Relaxed structures: Sr2CuO3

The amount of Y in Sr2CuO3 was varied, by putting it in place of one Sr atom in cells of 30 and 12 atoms. In each cell the atoms and the lattice relaxed.

Y substituting for Sr in Sr2CuO3 (Immm), 10% Y, relaxed in PBE (VASP):
30
Lattice="-7.0089 3.9532 0 -5.2597 -1.9819 -6.3762 -5.2597 -1.9819 6.3762" pbc="T T T"
Sr -7.021 -1.975 -4.502
Sr -10.53 1.961 -4.498
O -8.912 -0.135 -4.371
O -10.518 -1.985 -2.239
O -7.006 -1.989 -1.989
O -10.497 1.989 -1.996
O -7.029 1.957 -1.996
Sr -12.261 -0.03 -1.863
Sr -8.76 -0.013 -1.863
Sr -5.258 -0.003 -1.883
Cu -10.518 -1.985 -0.01
Cu -6.945 -1.979 0.01
O -10.489 -0.02 -0.001
O -0.028 0.013 -0.001
Cu -10.563 1.976 -0.01
Cu -6.963 1.97 -0.01
Cu -3.572 1.973 0.01
O -14.023 -0.009 0.055
O -6.87 -0.003 0.07
O -3.647 -0.004 0.07
Sr -12.255 0.004 1.878
Sr -8.756 -0.014 1.874
Y -5.258 -0.003 1.856
O -10.518 -1.985 2.015
O -6.864 -1.853 2.005
O -6.89 1.873 1.99
O -10.636 2.074 1.99
O -8.77 0.001 4.387
Sr -7.016 -1.975 4.513
Sr -10.524 1.994 4.513

Y substituting for Sr in Sr2CuO3 (Immm), 25% Y, relaxed in PBE (VASP):
12
Lattice="3.5019 3.9256 -0.033 3.4625 -3.8903 -0.0229 -1.6973 -1.9542 -6.4917" pbc="T T T"
O 1.784 -5.767 -6.488
Cu 1.859 -3.874 -6.413
O 2.027 -1.982 -6.302
Y 3.654 -1.899 -4.652
Sr 0.074 -1.953 -4.538
O 1.56 0.168 -4.476
O 1.508 -4.061 -4.352
O 3.373 -1.92 -2.479
O 3.455 1.94 -2.034
Sr 1.733 0.014 -1.93
Sr 5.227 0.042 -1.929
Cu 3.456 1.983 -0.031
